Orthorhombic Lu2O2Cl5 from first principles

Lu2O2Cl5 was derived from U2O2Cl5 (Cmmm) by replacing U by Lu.

How was it computed?
We optimised the atoms and lattice with plane-wave PBEsol in VASP, keeping the symmetry. We then ran the hybrid HSE06 (our DFT code) on the result.

Computing times, on virtual CPUs of a shared AMD EPYC server
Method | k-points | One run
PBEsol (VASP) | 4×4×7 | not given
r2SCAN (our DFT code) | 4×4×7 | 31 s on 1 CPU
TASK (VASP) | 4×4×7 | not given
r2SCAN+SOC (VASP) | 4×4×7 | not given
HSE06 (our DFT code) | 4×4×7 | 1.7 min on 16 CPUs
One run is the wall time to compute the 9-atom cell from scratch, at fixed geometry with those k-points, plus any analysis of its bands, orbitals and charges, which differs between methods.

A machine-learned potential finds that this structure, once disturbed, distorts and gains at least 234 meV per atom. HSE06 tends to make a metal's bands too wide and its moments too large, so a GGA is often nearer to measurement. The density of states is a broadened average over interpolated bands, and can be 20% or more from the value at the Fermi level itself.

Where are the atoms?
The crystal is orthorhombic (Cmmm). Its primitive cell in JSON:
{"lattice_angstrom": [[3.9866, -6.6238, 0.0], [3.9866, 6.6238, 0.0], [0.0, 0.0, 4.0953]], "species": ["O", "O", "Cl", "Cl", "Cl", "Cl", "Cl", "Lu", "Lu"], "fractional": [[0.2152, 0.7848, 0.5], [0.7848, 0.2152, 0.5], [0.8244, 0.568, 0.0], [0.1756, 0.432, 0.0], [0.0, 0.0, 0.0], [0.568, 0.8244, 0.0], [0.432, 0.1756, 0.0], [0.207, 0.793, 0.0], [0.793, 0.207, 0.0]]}

What is known of its stability?
At 0 K, r2SCAN in our DFT code finds it unstable, with imaginary vibration at the zone centre (down to 55i cm⁻¹).

What does the calculation predict?
Formation energy (eV/atom): PBEsol gives −1.581
Volume per atom (Å³): PBEsol gives 24.03
Density of states at E_F (states/eV per atom): PBEsol gives 1.53, HSE06 gives 1.06

It has no band gap in PBEsol, and the states at the Fermi level are mainly Cl p and O p. It has none in HSE06 either. The machine-learned potential MACE-MPA-0 disagrees on the volume per atom, giving 26.09 Å³. PBEsol in our DFT code has no result, as its electronic state failed the program's own checks. The hybrid HSE06 in the program VASP has no result, as it failed a test of convergence.